Relaxed structures: Fe7Pb

In Fe7Pb, every Fe atom was replaced by Co or Cu. Each began in the structure of Fe7Pb, and the atoms and the lattice relaxed within its symmetry.

Fe7Pb (I4/mmm), spin-polarized, relaxed in HISS (doubtful):
{"group": "I4/mmm", "cell": {"a": 4.186, "c": 13.153}, "sites": [["Fe", "2a", 0, 0, 0], ["Fe", "4e", 0, 0, 0.246], ["Fe", "8g", 0, 0.5, 0.1375], ["Pb", "2b", 0, 0, 0.5]]}

Fe7Pb (I4/mmm), spin-polarized, relaxed in HSE06 (doubtful):
{"group": "I4/mmm", "cell": {"a": 4.321, "c": 11.968}, "sites": [["Fe", "2a", 0, 0, 0], ["Fe", "4e", 0, 0, 0.248], ["Fe", "8g", 0, 0.5, 0.14], ["Pb", "2b", 0, 0, 0.5]]}

Co7Pb (I4/mmm), spin-polarized, relaxed in r2SCAN (doubtful):
{"group": "I4/mmm", "cell": {"a": 3.697, "c": 14.614}, "sites": [["Co", "2a", 0, 0, 0], ["Co", "4e", 0, 0, 0.2504], ["Co", "8g", 0, 0.5, 0.1392], ["Pb", "2b", 0, 0, 0.5]]}

Cu7Pb (I4/mmm), relaxed in r2SCAN:
{"group": "I4/mmm", "cell": {"a": 3.908, "c": 13.86}, "sites": [["Cu", "2a", 0, 0, 0], ["Cu", "4e", 0, 0, 0.2479], ["Cu", "8g", 0, 0.5, 0.1399], ["Pb", "2b", 0, 0, 0.5]]}

Cu7Pb (I4/mmm), relaxed in HISS (doubtful: it relaxed to a cell whose proportions differ from the given one's by over 8%):
{"group": "I4/mmm", "cell": {"a": 4.034, "c": 13.399}, "sites": [["Cu", "2a", 0, 0, 0], ["Cu", "4e", 0, 0, 0.2487], ["Cu", "8g", 0, 0.5, 0.1392], ["Pb", "2b", 0, 0, 0.5]]}

Cu7Pb (I4/mmm), relaxed in HSE06 (doubtful: it relaxed to a cell whose proportions differ from the given one's by over 8%):
{"group": "I4/mmm", "cell": {"a": 4.038, "c": 13.458}, "sites": [["Cu", "2a", 0, 0, 0], ["Cu", "4e", 0, 0, 0.2483], ["Cu", "8g", 0, 0.5, 0.1396], ["Pb", "2b", 0, 0, 0.5]]}

Cu7Pb (I4/mmm), held on the lattice of Fe7Pb, relaxed in PBEsol:
{"group": "I4/mmm", "cell": {"a": 4.032, "c": 12.249}, "sites": [["Cu", "2a", 0, 0, 0], ["Cu", "4e", 0, 0, 0.2467], ["Cu", "8g", 0, 0.5, 0.1399], ["Pb", "2b", 0, 0, 0.5]]}

Cu7Pb (I4/mmm), held on the lattice of Fe7Pb, relaxed in r2SCAN:
{"group": "I4/mmm", "cell": {"a": 4.17, "c": 12.145}, "sites": [["Cu", "2a", 0, 0, 0], ["Cu", "4e", 0, 0, 0.2456], ["Cu", "8g", 0, 0.5, 0.1412], ["Pb", "2b", 0, 0, 0.5]]}
